Relaxed structures: InTe

In InTe, every Te atom was replaced by S or Se. Each began in the structure of InTe, and the atoms and the lattice relaxed within its symmetry.

InSe (I4/mcm), unstable to distortion according to a learned potential, relaxed in PBE (VASP):
{"group": "I4/mcm", "cell": {"a": 8.218, "c": 6.882}, "sites": [["In", "4a", 0, 0, 0.25], ["In", "4b", 0, 0.5, 0.25], ["Se", "8h", 0.1732, 0.3268, 0.5]]}

InSe (I4/mcm), held on the lattice of InTe, relaxed in PBE (VASP):
{"group": "I4/mcm", "cell": {"a": 8.629, "c": 7.231}, "sites": [["In", "4a", 0, 0, 0.25], ["In", "4b", 0, 0.5, 0.25], ["Se", "8h", 0.1619, 0.3381, 0.5]]}
